Relaxed structures: Bi4Te3

In Bi4Te3, a fraction x of the Te atoms was replaced by Se. Every composition used one cell of 14 atoms with 6 of these sites, and the atoms and the lattice relaxed.

Bi4Te3 (C2/m), relaxed in PBE+D3(BJ) (VASP):
{"group": "C2/m", "cell": {"a": 7.702, "b": 4.442, "c": 14.11, "beta": 100.64}, "sites": [["Bi", "4i", 0.1462, 0, 0.4396], ["Bi", "4i", 0.2148, 0.5, 0.1429], ["Te", "2a", 0, 0, 0], ["Te", "4i", 0.0768, 0.5, 0.7337]]}

Bi4TeSe2 (C2/m), relaxed in PBE+D3(BJ) (VASP):
{"group": "C2/m", "cell": {"a": 7.514, "b": 4.34, "c": 13.599, "beta": 100.82}, "sites": [["Bi", "4i", 0.1448, 0, 0.4356], ["Bi", "4i", 0.2184, 0.5, 0.1524], ["Se", "4i", 0.0773, 0.5, 0.7367], ["Te", "2a", 0, 0, 0]]}

Bi4Se3 (C2/m), relaxed in PBE+D3(BJ) (VASP):
{"group": "C2/m", "cell": {"a": 7.354, "b": 4.292, "c": 13.467, "beta": 101.0}, "sites": [["Bi", "4i", 0.145, 0, 0.4334], ["Bi", "4i", 0.2142, 0.5, 0.1389], ["Se", "2a", 0, 0, 0], ["Se", "4i", 0.0808, 0.5, 0.7457]]}
